Computed properties of Y2CoNiO6 (P4mm)

This crystal was derived from Bi2CoNiO6 (P4mm; itself made from Bi2FeCoO6 by substitution) by replacing Bi by Y.

We optimised the atoms and lattice with plane-wave PBEsol in VASP, keeping the symmetry. For comparison we relaxed it with the machine-learned potential SevenNet-0.

Computing times, on virtual CPUs of a shared server
Method | k-points | One run
PBEsol (VASP) | 9×9×4 | 3.1 min on 8 CPUs
SevenNet-0 | n/a | under 1 s on 1 CPU
One run is the wall time to compute the 10-atom cell from scratch, at fixed geometry with those k-points, plus any analysis of its bands, orbitals and charges, which differs between methods.

A machine-learned potential finds that this structure, once disturbed, distorts and gains at least 203 meV per atom. The density of states is a broadened average over interpolated bands, and can be 20% or more from the value at the Fermi level itself. PBEsol often misses the gap of magnetic compounds like this one. The spins were started parallel, and another order may lie lower.

Method | Formation energy (eV/atom) | Spin moment per atom (μB) | Volume per atom (Å³) | Density of states at E_F (states/eV per atom)
PBEsol | −2.182 | 0.04 | 10.37 | 0.47
SevenNet-0 | n/a | n/a | 11.46 | n/a

It has no band gap in PBEsol, and the states at the Fermi level are mainly Co d and Ni d.

At 0 K, SevenNet-0 finds it unstable, with imaginary vibration at the zone centre (down to 53i cm⁻¹).

The crystal is tetragonal (P4mm). Its primitive cell in POSCAR format:
Y2CoNiO6
1.0
0 3.6578 0
0 0 3.6578
7.7493 0 0
O Co Ni Y
6 1 1 2
Direct
0.5 0.5 0.0775
0.5 0.5 0.5751
0 0.5 0.3488
0 0.5 0.843
0.5 0 0.3488
0.5 0 0.843
0.5 0.5 0.317
0.5 0.5 0.8183
0 0 0.0328
0 0 0.5395